Computed properties of Zr4Ti4ZnAg3 (I4mm)

Zr4Ti4ZnAg3 was built from ZrTiAg (P4/nmm) by replacing 25% of the Ag by Cu in an ordered pattern, then replacing Cu by Zn.

How was it computed?
Structure relaxed by r2SCAN in our DFT code. Relaxed separately: the hybrid HSE06 (our DFT code), PBEsol (VASP) and the machine-learned potential SevenNet-l3i5.

Computing times, on virtual CPUs of a shared AMD EPYC server
Method | k-points | One run
r2SCAN (our DFT code) | 6×6×6 | 1.7 min on 1 CPU
PBEsol (VASP) | 6×6×6 | not given
r2SCAN+SOC (our DFT code) | 6×6×6 | 3 min on 2 CPUs
HSE06 (our DFT code) | 6×6×6 | 74 s on 12 CPUs
SevenNet-l3i5 | n/a | under 1 s on 1 CPU
One run is the wall time to compute the 12-atom cell from scratch, at fixed geometry with those k-points, plus any analysis of its bands, orbitals and charges, which differs between methods.

HSE06 tends to make a metal's bands too wide and its moments too large, so a GGA is often nearer to measurement. The density of states is a broadened average over interpolated bands, and can be 20% or more from the value at the Fermi level itself.

Where are the atoms?
The crystal is tetragonal (I4mm). Its primitive cell in extended XYZ format, in Å:
12
Lattice="-3.487 3.487 0 -3.487 -3.487 0 3.487 0 9.3358" pbc="T T T"
Ti 1.743 0 8.711
Ti -1.743 0 8.741
Ti -3.487 -1.743 0.595
Ti -3.487 1.743 0.595
Zr -5.23 0 2.353
Zr -1.743 0 2.33
Zr 0 1.743 6.983
Zr 0 -1.743 6.983
Zn 1.743 0 5.367
Ag -1.743 0 5.412
Ag -3.487 -1.743 3.972
Ag -3.487 1.743 3.972

What does the calculation predict?
Property | r2SCAN | HSE06 | PBEsol | SevenNet-l3i5
Formation energy (eV/atom) | −0.066 | −0.058 | −0.083 | −0.102
Volume per atom (Å³) | 18.92 | 18.98 | 18.30 | 19.14
Bulk modulus (GPa) | n/a | n/a | n/a | 106
Density of states within 0.4 eV of E_F (states/eV per atom) | 0.82 | 0.50 | 0.92 | n/a

It has no band gap in r2SCAN, and the states at the Fermi level are mainly Ti d and Zr d. It has none in HSE06 either.

What is known of its stability?
At 0 K, SevenNet-l3i5 finds no imaginary vibration in a supercell of 48 atoms.